Relaxed structures: CoPd3

In CoPd3, one Pd atom in 24 (site 2 of 2) was replaced by Li, Ni or Pt. All runs used one cell of 32 atoms, in which the atoms and the lattice relaxed.

Li substituting for Pd (site 2 of 2) in CoPd3 (I4/mmm), 1 in 24, spin-polarized, relaxed in r2SCAN:
{"group": "P-4m2", "cell": {"a": 7.661, "c": 7.734}, "sites": [["Co", "4j", 0, 0.2555, 0.2474], ["Co", "4k", 0.2506, 0.5, 0.7489], ["Li", "1d", 0, 0, 0.5], ["Pd", "1a", 0, 0, 0], ["Pd", "1b", 0.5, 0.5, 0], ["Pd", "1c", 0.5, 0.5, 0.5], ["Pd", "2g", 0, 0.5, 0.5093], ["Pd", "2g", 0, 0.5, 0.9939], ["Pd", "4h", 0.2506, 0.2506, 0], ["Pd", "4i", 0.2456, 0.2456, 0.5], ["Pd", "4j", 0, 0.2385, 0.7476], ["Pd", "4k", 0.2469, 0.5, 0.252]]}

Li substituting for Pd (site 2 of 2) in CoPd3 (I4/mmm), 1 in 24, spin-polarized, relaxed in PBEsol:
{"group": "P-4m2", "cell": {"a": 7.557, "c": 7.638}, "sites": [["Co", "4j", 0, 0.2561, 0.2463], ["Co", "4k", 0.2493, 0.5, 0.7482], ["Li", "1d", 0, 0, 0.5], ["Pd", "1a", 0, 0, 0], ["Pd", "1b", 0.5, 0.5, 0], ["Pd", "1c", 0.5, 0.5, 0.5], ["Pd", "2g", 0, 0.5, 0.5031], ["Pd", "2g", 0, 0.5, 0.998], ["Pd", "4h", 0.2502, 0.2502, 0], ["Pd", "4i", 0.2453, 0.2453, 0.5], ["Pd", "4j", 0, 0.2426, 0.7482], ["Pd", "4k", 0.2504, 0.5, 0.2517]]}

Ni substituting for Pd (site 2 of 2) in CoPd3 (I4/mmm), 1 in 24, spin-polarized, relaxed in r2SCAN:
{"group": "P-4m2", "cell": {"a": 7.657, "c": 7.716}, "sites": [["Co", "4j", 0, 0.2503, 0.2519], ["Co", "4k", 0.2507, 0.5, 0.749], ["Ni", "1d", 0, 0, 0.5], ["Pd", "1a", 0, 0, 0], ["Pd", "1b", 0.5, 0.5, 0], ["Pd", "1c", 0.5, 0.5, 0.5], ["Pd", "2g", 0, 0.5, 0.5062], ["Pd", "2g", 0, 0.5, 0.9953], ["Pd", "4h", 0.2503, 0.2503, 0], ["Pd", "4i", 0.2449, 0.2449, 0.5], ["Pd", "4j", 0, 0.2415, 0.7481], ["Pd", "4k", 0.2476, 0.5, 0.2517]]}

Ni substituting for Pd (site 2 of 2) in CoPd3 (I4/mmm), 1 in 24, spin-polarized, relaxed in PBEsol:
{"group": "P-4m2", "cell": {"a": 7.555, "c": 7.62}, "sites": [["Co", "4j", 0, 0.2486, 0.2528], ["Co", "4k", 0.2499, 0.5, 0.7493], ["Ni", "1d", 0, 0, 0.5], ["Pd", "1a", 0, 0, 0], ["Pd", "1b", 0.5, 0.5, 0], ["Pd", "1c", 0.5, 0.5, 0.5], ["Pd", "2g", 0, 0.5, 0.5025], ["Pd", "2g", 0, 0.5, 0.9976], ["Pd", "4h", 0.2498, 0.2498, 0], ["Pd", "4i", 0.246, 0.246, 0.5], ["Pd", "4j", 0, 0.2439, 0.7474], ["Pd", "4k", 0.2493, 0.5, 0.2511]]}

Pt substituting for Pd (site 2 of 2) in CoPd3 (I4/mmm), 1 in 24, spin-polarized, relaxed in r2SCAN (doubtful: the cells may differ in a second way, such as a distortion that only some of them made, so their differences needn't come from the stated change):
{"group": "P-4m2", "cell": {"a": 7.768, "c": 7.56}, "sites": [["Co", "4j", 0, 0.2484, 0.2517], ["Co", "4k", 0.2505, 0.5, 0.7503], ["Pd", "1a", 0, 0, 0], ["Pd", "1b", 0.5, 0.5, 0], ["Pd", "1c", 0.5, 0.5, 0.5], ["Pd", "2g", 0, 0.5, 0.5009], ["Pd", "2g", 0, 0.5, 0.9995], ["Pd", "4h", 0.25, 0.25, 0], ["Pd", "4i", 0.2503, 0.2503, 0.5], ["Pd", "4j", 0, 0.2496, 0.7503], ["Pd", "4k", 0.249, 0.5, 0.25], ["Pt", "1d", 0, 0, 0.5]]}
